Relaxed structures: Ge2SbScTe5

Biaxial strain was applied to Ge2SbScTe5 in the (0001) plane. Positive strain is tensile. Indices refer to the conventional cell of the ordered crystal (P3m1). The atoms and the rest of the lattice relaxed, so that the only stress is the imposed one.

Ge2SbScTe5 (P3m1), relaxed in rVV10 (Quantum ESPRESSO):
{"group": "P3m1", "cell": {"a": 4.268, "c": 17.193}, "sites": [["Ge", "1b", "1/3", "2/3", 0.895], ["Ge", "1c", "2/3", "1/3", 0.1009], ["Sb", "1a", 0, 0, 0.673], ["Sc", "1a", 0, 0, 0.3191], ["Te", "1a", 0, 0, 0.0085], ["Te", "1b", "1/3", "2/3", 0.2162], ["Te", "1b", "1/3", "2/3", 0.5741], ["Te", "1c", "2/3", "1/3", 0.4098], ["Te", "1c", "2/3", "1/3", 0.8035]]}

Ge2SbScTe5 (P3m1), +1.2% biaxial strain in the (0001) plane, relaxed in rVV10 (Quantum ESPRESSO):
{"group": "P3m1", "cell": {"a": 4.318, "c": 17.033}, "sites": [["Ge", "1b", "1/3", "2/3", 0.8948], ["Ge", "1c", "2/3", "1/3", 0.1006], ["Sb", "1a", 0, 0, 0.6731], ["Sc", "1a", 0, 0, 0.3192], ["Te", "1a", 0, 0, 0.0085], ["Te", "1b", "1/3", "2/3", 0.2165], ["Te", "1b", "1/3", "2/3", 0.5745], ["Te", "1c", "2/3", "1/3", 0.4093], ["Te", "1c", "2/3", "1/3", 0.8035]]}

Ge2SbScTe5 (P3m1), +2.4% biaxial strain in the (0001) plane, relaxed in rVV10 (Quantum ESPRESSO):
{"group": "P3m1", "cell": {"a": 4.369, "c": 16.863}, "sites": [["Ge", "1b", "1/3", "2/3", 0.8948], ["Ge", "1c", "2/3", "1/3", 0.1003], ["Sb", "1a", 0, 0, 0.6732], ["Sc", "1a", 0, 0, 0.3194], ["Te", "1a", 0, 0, 0.0084], ["Te", "1b", "1/3", "2/3", 0.2167], ["Te", "1b", "1/3", "2/3", 0.5749], ["Te", "1c", "2/3", "1/3", 0.4088], ["Te", "1c", "2/3", "1/3", 0.8035]]}

Ge2SbScTe5 (P3m1), +3.6% biaxial strain in the (0001) plane, relaxed in rVV10 (Quantum ESPRESSO):
{"group": "P3m1", "cell": {"a": 4.42, "c": 16.69}, "sites": [["Ge", "1b", "1/3", "2/3", 0.8945], ["Ge", "1c", "2/3", "1/3", 0.1001], ["Sb", "1a", 0, 0, 0.6731], ["Sc", "1a", 0, 0, 0.3196], ["Te", "1a", 0, 0, 0.0085], ["Te", "1b", "1/3", "2/3", 0.2171], ["Te", "1b", "1/3", "2/3", 0.5752], ["Te", "1c", "2/3", "1/3", 0.4084], ["Te", "1c", "2/3", "1/3", 0.8034]]}

Ge2SbScTe5 (P3m1), +3.6% biaxial strain in the (0001) plane, other dimensions held, relaxed in rVV10 (Quantum ESPRESSO):
{"group": "P3m1", "cell": {"a": 4.42, "c": 17.203}, "sites": [["Ge", "1b", "1/3", "2/3", 0.8951], ["Ge", "1c", "2/3", "1/3", 0.0997], ["Sb", "1a", 0, 0, 0.6755], ["Sc", "1a", 0, 0, 0.3175], ["Te", "1a", 0, 0, 0.0086], ["Te", "1b", "1/3", "2/3", 0.2153], ["Te", "1b", "1/3", "2/3", 0.5793], ["Te", "1c", "2/3", "1/3", 0.4044], ["Te", "1c", "2/3", "1/3", 0.8046]]}
